Orthorhombic Ag2PbSiO4 from first principles

Ag2PbSiO4 was derived from Li2PbSiO4 (Pmmm; itself made from LiGaO2 by substitution) by replacing Li by Ag.

How was it computed?
PBE+D3(BJ): plane-wave DFT, gave the structure

Computing times, on virtual CPUs of a shared Intel Xeon (Granite Rapids) server
Method | k-points | One run
PBE+D3(BJ) | 12×8×5 | 63 s on 1 CPU
r2SCAN | 12×8×5 | 2.2 min on 1 CPU
One run is the wall time to compute the 8-atom cell from scratch, at fixed geometry with those k-points, plus any analysis of its bands, orbitals and charges, which differs between methods.

A machine-learned potential finds that this structure, once disturbed, distorts and gains at least 347 meV per atom. The density of states is a broadened average over interpolated bands, and can be 20% or more from the value at the Fermi level itself.

Where are the atoms?
The crystal is orthorhombic (Pmmm). Its primitive cell in JSON:
{"lattice_angstrom": [[2.7987, 0.0, 0.0], [0.0, 4.5508, 0.0], [0.0, 0.0, 7.9535]], "species": ["Ag", "Ag", "O", "O", "O", "O", "Si", "Pb"], "fractional": [[0.5, 0.0, 0.2519], [0.5, 0.0, 0.7481], [0.0, 0.0, 0.0], [0.5, 0.5, 0.1436], [0.0, 0.0, 0.5], [0.5, 0.5, 0.8564], [0.0, 0.5, 0.0], [0.0, 0.5, 0.5]]}

What is known of its stability?
At 0 K, PBE+D3(BJ) finds almost no stiffness against one strain.

What does the calculation predict?
Property | PBE+D3(BJ)
Formation energy (eV/atom) | −0.814
Volume per atom (Å³) | 12.66
Density of states at E_F (states/eV per atom) | 0.20

It has no band gap in PBE+D3(BJ), and the states at the Fermi level are mainly O p and Ag d.